Crystal record: Co3PdMn4 (Im-3m)

This crystal was modelled from NiMn (Pm-3m) by replacing 75% of the Ni by Co in an ordered pattern, then replacing Ni by Pd.

How was it computed?
The DFT code relaxed the cell in r2SCAN, with the DFT code's soft PAW datasets, plane waves to 500 eV, Gaussian smearing of 0.1 eV. A copy was also relaxed with the hybrid HSE06 and PBEsol.

Computing times, on virtual CPUs of a shared AMD EPYC server
Method | k-points | One run
r2SCAN | 10×10×10 | 1.8 min on 1 CPU
PBEsol | 10×10×10 | 53 s on 1 CPU
r2SCAN+rVV10 | 10×10×10 | 59 s on 1 CPU
HSE06 | 8×8×8 | 54 s on 16 CPUs
PBEsol+DMFT (w2dynamics) | 14×14×14 | not given
One run is the wall time to compute the 8-atom cell from scratch, at fixed geometry with those k-points, plus any analysis of its bands, orbitals and charges, which differs between methods. DMFT's k-points and times are for primitive cells, which can have fewer atoms, and one run covers its bands and all the iterations of its loop.

The formation energy's elemental references include antiferromagnetic fcc Mn. HSE06 tends to make a metal's bands too wide and its moments too large, so a GGA is often nearer to measurement. Bulk Co3PdMn4 was computed with parallel spins. At its relaxed geometry under PBEsol, one antiparallel start ends about 55 meV per magnetic atom higher, and no other order was tried.

Where are the atoms?
The crystal is cubic (Im-3m). Its primitive cell in JSON:
{"lattice_angstrom": [[2.9211, 2.9211, 2.9211], [-2.9211, 2.9211, -2.9211], [-2.9211, 2.9211, 2.9211]], "species": ["Mn", "Mn", "Mn", "Mn", "Co", "Co", "Co", "Pd"], "fractional": [[0.0, 0.0, 0.0], [0.0, 0.5, 0.5], [0.5, 0.0, 0.5], [0.5, 0.5, 0.0], [0.5, 0.0, 0.0], [0.5, 0.5, 0.5], [0.0, 0.5, 0.0], [0.0, 0.0, 0.5]]}

What is known of its stability?
At 0 K, r2SCAN finds no imaginary vibration at the zone centre.

What does the calculation predict?
Method | Formation energy (eV/atom) | Spin moment per atom (μB) | Volume per atom (Å³) | Bulk modulus (GPa)
r2SCAN | −0.171 | 2.16 | 12.46 | n/a
HSE06 | n/a | 2.74 | n/a | n/a
PBEsol | 0.086 | 2.13 | 12.00 | 197

It has no band gap in r2SCAN, and the states at the Fermi level are mainly Co d and Mn d. It has none in HSE06 either. Dynamical mean-field theory (PBEsol+DMFT in w2dynamics; U = 7.3 eV and J = 0.88 eV on Co d; U = 6 eV and J = 0.76 eV on Mn d; U = 5.1 eV and J = 0.7 eV on Pd d) describes the paramagnet at 600 K. Such results depend on U and J. The paramagnet is a bad metal, in which d electrons of Mn scatter too strongly to form quasiparticles, so it has no mass enhancement. It has unscreened d moments of up to 3.5 μB.